Relaxed structures: Bi4S3Te3

Sheets with different numbers of (100) layers were taken from layered Bi4S3Te3, stacked as in the bulk. Indices refer to the conventional cell of the ordered crystal (C2/m). Each sheet stands free in vacuum, and its atoms and in-plane lattice relaxed.

A sheet of Bi4S3Te3 (C2/m), 1 layer, relaxed in LDA (CP2K):
10
Lattice="7.0844 0 0 0 4.1404 0 0 0 20.8278" pbc="T T F"
Te 1.199 2.07 6.542
S 4.809 0 7.175
Bi 2.392 0 8.357
Bi 5.996 2.07 8.563
S 0 0 10.414
Te 3.542 2.07 10.414
Bi 1.089 2.07 12.265
Bi 4.692 0 12.471
S 2.275 0 13.653
Te 5.885 2.07 14.286

A sheet of Bi4S3Te3 (C2/m), 2 layers, relaxed in LDA (CP2K):
20
Lattice="7.0954 0 0 0 4.1554 0 0 0 30.9606" pbc="T T F"
Te 1.166 2.078 6.597
S 4.8 0 7.24
Bi 2.37 0 8.396
Bi 5.975 2.078 8.627
S 7.072 0 10.474
Te 3.505 2.078 10.458
Bi 1.051 2.078 12.33
Bi 4.675 0 12.484
S 2.266 0 13.704
Te 5.833 2.078 14.343
Te 0.481 0 16.618
S 4.048 2.078 17.257
Bi 1.639 2.078 18.477
Bi 5.263 0 18.631
Te 2.808 0 20.502
S 6.337 2.078 20.487
Bi 0.338 0 22.334
Bi 3.944 2.078 22.565
S 1.514 2.078 23.721
Te 5.147 0 24.363
